Relaxed structures: SnGe15

One point defect at a time was put into SnGe15: Ge vacancy (site 2 of 15); Ge vacancy (site 5 of 15); Ge vacancy (site 14 of 15). The perfect cell has 48 atoms. Its lattice was held, and the atoms relaxed.

SnGe15 (R3m), relaxed in r2SCAN:
{"group": "R3m", "cell": {"a": 4.057, "c": 79.449}, "sites": [["Ge", "3a", 0, 0, 0.0919], ["Ge", "3a", 0, 0, 0.1226], ["Ge", "3a", 0, 0, 0.2201], ["Ge", "3a", 0, 0, 0.251], ["Ge", "3a", 0, 0, 0.3431], ["Ge", "3a", 0, 0, 0.374], ["Ge", "3a", 0, 0, 0.5022], ["Ge", "3a", 0, 0, 0.5944], ["Ge", "3a", 0, 0, 0.6253], ["Ge", "3a", 0, 0, 0.7175], ["Ge", "3a", 0, 0, 0.7484], ["Ge", "3a", 0, 0, 0.8457], ["Ge", "3a", 0, 0, 0.8766], ["Ge", "3a", 0, 0, 0.9687], ["Ge", "3a", 0, 0, 0.9997], ["Sn", "3a", 0, 0, 0.469]]}

SnGe15 (R3m), relaxed in PBEsol:
{"group": "R3m", "cell": {"a": 4.059, "c": 79.316}, "sites": [["Ge", "3a", 0, 0, 0.0003], ["Ge", "3a", 0, 0, 0.0313], ["Ge", "3a", 0, 0, 0.1233], ["Ge", "3a", 0, 0, 0.1543], ["Ge", "3a", 0, 0, 0.2516], ["Ge", "3a", 0, 0, 0.2826], ["Ge", "3a", 0, 0, 0.3746], ["Ge", "3a", 0, 0, 0.4056], ["Ge", "3a", 0, 0, 0.4977], ["Ge", "3a", 0, 0, 0.626], ["Ge", "3a", 0, 0, 0.657], ["Ge", "3a", 0, 0, 0.749], ["Ge", "3a", 0, 0, 0.78], ["Ge", "3a", 0, 0, 0.8774], ["Ge", "3a", 0, 0, 0.9083], ["Sn", "3a", 0, 0, 0.531]]}

A neutral Ge vacancy (site 2 of 15) in SnGe15 (R3m), 48-atom cell, relaxed in r2SCAN:
47
Lattice="6.0857 -3.5136 0 0 -7.0272 0 2.0286 -1.1712 -26.4831" pbc="T T T"
Ge 5.895 -8.309 -26.305
Ge 4.058 -4.464 -26.305
Ge 2.23 -1.288 -26.297
Ge 2.029 -5.857 -25.747
Ge 6.087 -5.856 -25.747
Ge 4.051 -2.339 -23.705
Ge 2.025 -5.854 -23.306
Ge 6.082 -5.854 -23.306
Ge 4.053 -7.075 -22.602
Ge 2.068 -3.486 -22.602
Ge 6.037 -3.485 -22.604
Ge 4.054 -7.06 -20.115
Ge 2.055 -3.495 -20.115
Ge 6.052 -3.494 -20.116
Ge 6.097 -8.189 -19.288
Ge 4.054 -4.699 -19.288
Ge 2.011 -1.161 -19.288
Ge 6.094 -8.192 -16.823
Ge 4.055 -4.695 -16.823
Ge 2.017 -1.164 -16.822
Sn 4.056 -2.342 -15.775
Sn 2.027 -5.855 -15.747
Sn 6.084 -5.855 -15.747
Ge 2.028 -5.855 -13.08
Ge 6.085 -5.856 -13.08
Ge 4.058 -2.343 -13.097
Ge 4.056 -7.03 -12.258
Ge 2.03 -3.511 -12.258
Ge 6.085 -3.513 -12.258
Ge 4.057 -7.03 -9.775
Ge 2.031 -3.512 -9.775
Ge 6.087 -3.514 -9.775
Ge 6.088 -8.199 -8.957
Ge 4.058 -4.686 -8.957
Ge 2.029 -1.172 -8.943
Ge 6.089 -8.199 -6.478
Ge 4.059 -4.687 -6.478
Ge 2.03 -1.172 -6.452
Ge 6.078 -5.863 -5.646
Ge 2.031 -5.846 -5.646
Ge 4.07 -2.35 -5.646
Ge 2.031 -5.852 -3.161
Ge 6.084 -5.861 -3.161
Ge 4.067 -2.348 -3.16
Ge 4.029 -7.047 -2.319
Ge 2.032 -3.48 -2.319
Ge 6.122 -3.534 -2.315

A neutral Ge vacancy (site 2 of 15) in SnGe15 (R3m), 48-atom cell, relaxed in PBEsol:
47
Lattice="6.0886 -3.5153 0 0 -7.0305 0 2.0295 -1.1718 -26.4388" pbc="T T T"
Ge 5.846 -8.343 -26.21
Ge 4.06 -4.406 -26.21
Ge 2.28 -1.317 -26.202
Ge 2.03 -5.859 -25.715
Ge 6.09 -5.859 -25.715
Ge 4.052 -2.339 -23.842
Ge 2.026 -5.857 -23.273
Ge 6.085 -5.857 -23.273
Ge 4.055 -7.109 -22.603
Ge 2.095 -3.473 -22.603
Ge 6.013 -3.472 -22.606
Ge 4.056 -7.069 -20.113
Ge 2.061 -3.493 -20.113
Ge 6.049 -3.493 -20.114
Ge 6.103 -8.19 -19.282
Ge 4.056 -4.706 -19.282
Ge 2.008 -1.159 -19.281
Ge 6.1 -8.194 -16.812
Ge 4.057 -4.701 -16.812
Ge 2.014 -1.163 -16.81
Sn 4.058 -2.343 -15.762
Sn 2.028 -5.857 -15.724
Sn 6.086 -5.858 -15.724
Ge 2.03 -5.857 -13.06
Ge 6.088 -5.86 -13.06
Ge 4.06 -2.344 -13.083
Ge 4.058 -7.035 -12.237
Ge 2.033 -3.512 -12.237
Ge 6.088 -3.515 -12.238
Ge 4.058 -7.034 -9.751
Ge 2.032 -3.512 -9.751
Ge 6.09 -3.516 -9.75
Ge 6.091 -8.202 -8.932
Ge 4.06 -4.689 -8.932
Ge 2.03 -1.172 -8.91
Ge 6.092 -8.203 -6.45
Ge 4.061 -4.689 -6.45
Ge 2.031 -1.173 -6.414
Ge 6.078 -5.867 -5.61
Ge 2.032 -5.845 -5.61
Ge 4.075 -2.353 -5.611
Ge 2.033 -5.851 -3.122
Ge 6.084 -5.866 -3.122
Ge 4.073 -2.352 -3.121
Ge 4.029 -7.053 -2.275
Ge 2.033 -3.478 -2.275
Ge 6.129 -3.538 -2.271

A neutral Ge vacancy (site 5 of 15) in SnGe15 (R3m), 48-atom cell, relaxed in r2SCAN:
47
Lattice="6.0857 -3.5136 0 0 -7.0272 0 2.0286 -1.1712 -26.4831" pbc="T T T"
Ge 6.099 -8.206 -26.415
Ge 4.058 -4.671 -26.414
Ge 8.103 -4.693 -26.414
Ge 4.058 -9.339 -25.596
Ge 2.057 -5.873 -25.596
Ge 6.06 -5.872 -25.596
Ge 4.059 -9.334 -23.11
Ge 2.063 -5.876 -23.109
Ge 6.055 -5.875 -23.11
Ge 2.03 -3.514 -22.383
Ge 6.087 -3.514 -22.383
Ge 4.06 -7.029 -22.074
Ge 6.086 -10.54 -19.937
Ge 2.028 -3.514 -19.937
Ge 2.236 -8.079 -19.408
Ge 5.871 -8.074 -19.415
Ge 4.058 -4.924 -19.408
Ge 2.045 -8.188 -16.937
Ge 6.067 -8.187 -16.941
Ge 4.056 -4.704 -16.937
Sn 4.057 -9.362 -15.818
Sn 2.032 -5.858 -15.818
Sn 6.079 -5.86 -15.818
Ge 2.02 -5.851 -13.145
Ge 6.093 -5.851 -13.145
Ge 4.057 -2.351 -13.145
Ge 4.057 -7.027 -12.329
Ge 2.028 -3.513 -12.31
Ge 6.085 -3.513 -12.31
Ge 4.057 -7.027 -9.842
Ge 2.028 -3.513 -9.831
Ge 6.085 -3.514 -9.831
Ge 2.03 -8.196 -9.013
Ge 6.085 -8.198 -9.014
Ge 4.056 -4.687 -9.013
Ge 2.029 -8.197 -6.534
Ge 6.086 -8.199 -6.534
Ge 4.056 -4.686 -6.534
Ge 2.028 -5.856 -5.706
Ge 6.086 -5.856 -5.718
Ge 4.057 -2.343 -5.718
Ge 2.029 -5.856 -3.22
Ge 6.087 -5.856 -3.24
Ge 4.058 -2.343 -3.24
Ge 4.065 -7.032 -2.414
Ge 2.029 -3.505 -2.413
Ge 6.079 -3.518 -2.413

A neutral Ge vacancy (site 5 of 15) in SnGe15 (R3m), 48-atom cell, relaxed in PBEsol:
47
Lattice="6.0886 -3.5153 0 0 -7.0305 0 2.0295 -1.1718 -26.4388" pbc="T T T"
Ge 6.108 -8.213 -26.351
Ge 4.063 -4.672 -26.351
Ge 8.107 -4.697 -26.351
Ge 4.063 -9.342 -25.522
Ge 2.064 -5.878 -25.519
Ge 6.063 -5.878 -25.522
Ge 4.064 -9.314 -23.037
Ge 2.09 -5.894 -23.032
Ge 6.039 -5.893 -23.037
Ge 2.033 -3.517 -22.332
Ge 6.092 -3.518 -22.332
Ge 4.067 -7.035 -21.884
Ge 2.026 -3.512 -19.877
Ge 6.084 -3.514 -19.877
Ge 2.297 -8.041 -19.422
Ge 5.809 -8.041 -19.433
Ge 4.053 -5 -19.422
Ge 6.071 -8.192 -16.956
Ge 2.037 -8.193 -16.948
Ge 4.054 -4.698 -16.948
Sn 4.055 -9.357 -15.815
Sn 2.035 -5.862 -15.815
Sn 6.072 -5.864 -15.815
Ge 2.018 -5.852 -13.145
Ge 6.097 -5.853 -13.146
Ge 4.058 -2.353 -13.146
Ge 4.058 -7.03 -12.332
Ge 2.028 -3.514 -12.309
Ge 6.087 -3.515 -12.309
Ge 4.06 -7.031 -9.844
Ge 2.029 -3.514 -9.829
Ge 6.087 -3.516 -9.829
Ge 2.031 -8.2 -9.009
Ge 6.088 -8.202 -9.01
Ge 4.057 -4.69 -9.009
Ge 2.031 -8.2 -6.529
Ge 6.089 -8.203 -6.529
Ge 4.058 -4.689 -6.529
Ge 2.029 -5.858 -5.693
Ge 6.089 -5.858 -5.707
Ge 4.059 -2.344 -5.707
Ge 2.032 -5.86 -3.207
Ge 6.091 -5.859 -3.23
Ge 4.061 -2.345 -3.23
Ge 4.07 -7.037 -2.394
Ge 2.031 -3.507 -2.393
Ge 6.083 -3.521 -2.393

A neutral Ge vacancy (site 14 of 15) in SnGe15 (R3m), 48-atom cell, relaxed in r2SCAN:
47
Lattice="6.0857 -3.5136 0 0 -7.0272 0 2.0286 -1.1712 -26.4831" pbc="T T T"
Ge 4.06 -9.365 -25.831
Ge 2.027 -5.861 -25.831
Ge 6.077 -5.851 -25.832
Ge 4.066 -9.363 -23.346
Ge 2.027 -5.867 -23.346
Ge 6.074 -5.849 -23.346
Ge 4.055 -7.027 -22.511
Ge 2.028 -3.513 -22.537
Ge 6.084 -3.512 -22.511
Ge 6.085 -10.539 -20.033
Ge 4.055 -7.027 -20.033
Ge 2.028 -3.514 -20.048
Ge 6.086 -8.196 -19.211
Ge 4.056 -4.684 -19.211
Ge 2.027 -1.173 -19.211
Ge 6.087 -8.195 -16.747
Ge 4.059 -4.686 -16.746
Ge 2.026 -1.174 -16.747
Sn 4.058 -9.369 -15.687
Sn 2.029 -5.857 -15.687
Sn 6.086 -5.856 -15.671
Ge 2.03 -5.857 -13.022
Ge 6.086 -5.856 -12.997
Ge 4.059 -2.343 -13.022
Ge 6.087 -10.532 -12.186
Ge 4.05 -7.033 -12.186
Ge 2.038 -3.519 -12.186
Ge 6.088 -10.526 -9.701
Ge 4.046 -7.037 -9.701
Ge 2.045 -3.523 -9.702
Ge 6.088 -8.166 -8.88
Ge 4.089 -4.703 -8.88
Ge 2.002 -1.189 -8.88
Ge 6.088 -8.153 -6.392
Ge 4.102 -4.71 -6.391
Ge 1.99 -1.196 -6.392
Ge 2.031 -5.857 -5.685
Ge 4.059 -2.344 -5.685
Ge 6.09 -5.858 -5.309
Ge 2.029 -5.854 -3.244
Ge 4.056 -2.344 -3.244
Ge 4.251 -6.916 -2.687
Ge 6.087 -3.737 -2.687
Ge 1.825 -3.396 -2.694
Ge 4.086 -7.008 -0.19
Ge 1.994 -3.494 -0.193
Ge 6.084 -3.548 -0.19

A neutral Ge vacancy (site 14 of 15) in SnGe15 (R3m), 48-atom cell, relaxed in PBEsol:
47
Lattice="6.0886 -3.5153 0 0 -7.0305 0 2.0295 -1.1718 -26.4388" pbc="T T T"
Ge 4.065 -9.367 -25.822
Ge 2.026 -5.867 -25.822
Ge 6.075 -5.851 -25.823
Ge 4.07 -9.365 -23.334
Ge 2.027 -5.872 -23.334
Ge 6.072 -5.849 -23.333
Ge 6.086 -10.543 -22.493
Ge 4.056 -7.03 -22.493
Ge 2.028 -3.514 -22.529
Ge 6.088 -10.544 -20.011
Ge 4.057 -7.031 -20.011
Ge 2.03 -3.515 -20.033
Ge 6.09 -8.198 -19.189
Ge 4.057 -4.686 -19.19
Ge 2.027 -1.175 -19.189
Ge 6.09 -8.197 -16.72
Ge 4.062 -4.689 -16.72
Ge 2.026 -1.176 -16.72
Sn 4.061 -9.374 -15.655
Sn 2.03 -5.86 -15.655
Sn 6.088 -5.858 -15.632
Ge 4.061 -9.374 -12.99
Ge 2.031 -5.86 -12.99
Ge 6.089 -5.859 -12.957
Ge 2.042 -3.523 -12.151
Ge 6.09 -10.534 -12.149
Ge 4.05 -7.037 -12.149
Ge 6.092 -10.527 -9.661
Ge 4.044 -7.043 -9.661
Ge 2.051 -3.528 -9.661
Ge 6.092 -8.164 -8.835
Ge 4.098 -4.709 -8.833
Ge 1.998 -1.194 -8.835
Ge 6.092 -8.128 -6.343
Ge 4.13 -4.728 -6.34
Ge 1.967 -1.212 -6.343
Ge 2.032 -5.86 -5.67
Ge 4.062 -2.345 -5.67
Ge 6.095 -5.862 -5.124
Ge 2.029 -5.858 -3.228
Ge 4.058 -2.343 -3.228
Ge 4.304 -6.889 -2.733
Ge 6.088 -3.798 -2.733
Ge 1.777 -3.37 -2.742
Ge 4.09 -7.009 -0.23
Ge 6.085 -3.553 -0.23
Ge 1.99 -3.493 -0.234
